ZrTi5N4O6 (Cm)

The starting structure is that of Ti3N2O3 (Cmcm), with 1/6 of the Ti replaced by Zr in one ordered arrangement.

We optimised the atoms and lattice with plane-wave PBE in GPAW, keeping the symmetry. We then ran local-orbital PBEsol+U (SIESTA; U = 3.5 eV on Ti 3d) on the result. For comparison we relaxed it with the machine-learned potential MACE-MPA-0+D3(BJ).

Computing times, on virtual CPUs of a shared server
Method | k-points | One run
PBE (GPAW) | 7×7×3 | 12 min on 8 CPUs
PBEsol+U (SIESTA) | 7×7×3 | not given
r2SCAN (VASP) | 7×7×3 | not given
MACE-MPA-0+D3(BJ) | n/a | under 1 s on 1 CPU
One run is the wall time to compute the 16-atom cell from scratch, at fixed geometry with those k-points, plus any analysis of its bands, orbitals and charges, which differs between methods.

data_ZrTi5N4O6
_symmetry_space_group_name_H-M 'Cm'
_symmetry_Int_Tables_number 8
_cell_length_a 10.023
_cell_length_b 3.887
_cell_length_c 9.982
_cell_angle_alpha 90
_cell_angle_beta 90.65
_cell_angle_gamma 90
loop_
_atom_site_label
_atom_site_fract_x
_atom_site_fract_y
_atom_site_fract_z
N1 0.6946 0 0.5763
N2 0.6912 0 0.9133
N3 0.3051 0 0.4266
N4 0.2957 0 0.0818
O1 0.7481 0 0.2574
O2 0.9591 0 0.8766
O3 0.9562 0 0.6157
O4 0.0523 0 0.1164
O5 0.2526 0 0.7477
O6 0.0441 0 0.3818
Ti1 0.8021 0 0.7492
Ti2 0.855 0 0.4528
Ti3 0.1972 0 0.2545
Ti4 0.1434 0 0.9392
Ti5 0.1443 0 0.5502
Zr1 0.859 0 0.0605

Property | PBE | PBEsol+U | MACE-MPA-0+D3(BJ)
Band gap (eV) | 1.68 | 2.17 | n/a
Formation energy (eV/atom) | −2.348 | n/a | −2.506
Volume per atom (Å³) | 12.15 | n/a | 12.00
Bulk modulus (GPa) | n/a | n/a | 163

In PBE the gap is indirect; the valence edge is mainly N p and O p; the conduction edge is mainly Ti d.

At 0 K, MACE-MPA-0+D3(BJ) finds no imaginary vibration in a supercell of 64 atoms.